Relaxed structures: Mg2CuGe

In Mg2CuGe, every Cu atom was replaced by Li, Ag or Au. Each began in the structure of Mg2CuGe, and the atoms and the lattice relaxed within its symmetry.

Mg2CuGe (F-43m), unstable to distortion according to a learned potential, relaxed in PBE (GPAW):
{"group": "F-43m", "cell": {"a": 6.561}, "sites": [["Cu", "4d", 0.25, 0.25, 0.75], ["Ge", "4b", 0, 0, 0.5], ["Mg", "4a", 0, 0, 0], ["Mg", "4c", 0.25, 0.25, 0.25]]}

Mg2CuGe (F-43m), unstable to distortion according to a learned potential, relaxed in rSCAN (GPAW):
{"group": "F-43m", "cell": {"a": 6.486}, "sites": [["Cu", "4d", 0.25, 0.25, 0.75], ["Ge", "4b", 0, 0, 0.5], ["Mg", "4a", 0, 0, 0], ["Mg", "4c", 0.25, 0.25, 0.25]]}

Mg2LiGe (F-43m), unstable to distortion according to a learned potential, relaxed in r2SCAN (VASP):
{"group": "F-43m", "cell": {"a": 6.665}, "sites": [["Ge", "4b", 0, 0, 0.5], ["Li", "4d", 0.25, 0.25, 0.75], ["Mg", "4a", 0, 0, 0], ["Mg", "4c", 0.25, 0.25, 0.25]]}

Mg2LiGe (F-43m), unstable to distortion according to a learned potential, relaxed in PBE (GPAW):
{"group": "F-43m", "cell": {"a": 6.735}, "sites": [["Ge", "4b", 0, 0, 0.5], ["Li", "4d", 0.25, 0.25, 0.75], ["Mg", "4a", 0, 0, 0], ["Mg", "4c", 0.25, 0.25, 0.25]]}

Mg2LiGe (F-43m), unstable to distortion according to a learned potential, relaxed in rSCAN (GPAW):
{"group": "F-43m", "cell": {"a": 6.69}, "sites": [["Ge", "4b", 0, 0, 0.5], ["Li", "4d", 0.25, 0.25, 0.75], ["Mg", "4a", 0, 0, 0], ["Mg", "4c", 0.25, 0.25, 0.25]]}

Mg2AgGe (F-43m), unstable to distortion according to a learned potential, relaxed in PBE (GPAW):
{"group": "F-43m", "cell": {"a": 6.79}, "sites": [["Ag", "4d", 0.25, 0.25, 0.75], ["Ge", "4b", 0, 0, 0.5], ["Mg", "4a", 0, 0, 0], ["Mg", "4c", 0.25, 0.25, 0.25]]}

Mg2AgGe (F-43m), unstable to distortion according to a learned potential, relaxed in rSCAN (GPAW):
{"group": "F-43m", "cell": {"a": 6.732}, "sites": [["Ag", "4d", 0.25, 0.25, 0.75], ["Ge", "4b", 0, 0, 0.5], ["Mg", "4a", 0, 0, 0], ["Mg", "4c", 0.25, 0.25, 0.25]]}

Mg2AuGe (F-43m), unstable to distortion according to a learned potential, relaxed in PBE (GPAW):
{"group": "F-43m", "cell": {"a": 6.743}, "sites": [["Au", "4d", 0.25, 0.25, 0.75], ["Ge", "4b", 0, 0, 0.5], ["Mg", "4a", 0, 0, 0], ["Mg", "4c", 0.25, 0.25, 0.25]]}

Mg2AuGe (F-43m), unstable to distortion according to a learned potential, relaxed in rSCAN (GPAW):
{"group": "F-43m", "cell": {"a": 6.683}, "sites": [["Au", "4d", 0.25, 0.25, 0.75], ["Ge", "4b", 0, 0, 0.5], ["Mg", "4a", 0, 0, 0], ["Mg", "4c", 0.25, 0.25, 0.25]]}

Mg2AuGe (F-43m), held on the lattice of Mg2CuGe, relaxed in r2SCAN (VASP):
{"group": "F-43m", "cell": {"a": 6.473}, "sites": [["Au", "4d", 0.25, 0.25, 0.75], ["Ge", "4b", 0, 0, 0.5], ["Mg", "4a", 0, 0, 0], ["Mg", "4c", 0.25, 0.25, 0.25]]}

Mg2AuGe (F-43m), held on the lattice of Mg2CuGe, relaxed in PBE (GPAW):
{"group": "F-43m", "cell": {"a": 6.561}, "sites": [["Au", "4d", 0.25, 0.25, 0.75], ["Ge", "4b", 0, 0, 0.5], ["Mg", "4a", 0, 0, 0], ["Mg", "4c", 0.25, 0.25, 0.25]]}

Mg2AuGe (F-43m), held on the lattice of Mg2CuGe, relaxed in rSCAN (GPAW):
{"group": "F-43m", "cell": {"a": 6.486}, "sites": [["Au", "4d", 0.25, 0.25, 0.75], ["Ge", "4b", 0, 0, 0.5], ["Mg", "4a", 0, 0, 0], ["Mg", "4c", 0.25, 0.25, 0.25]]}
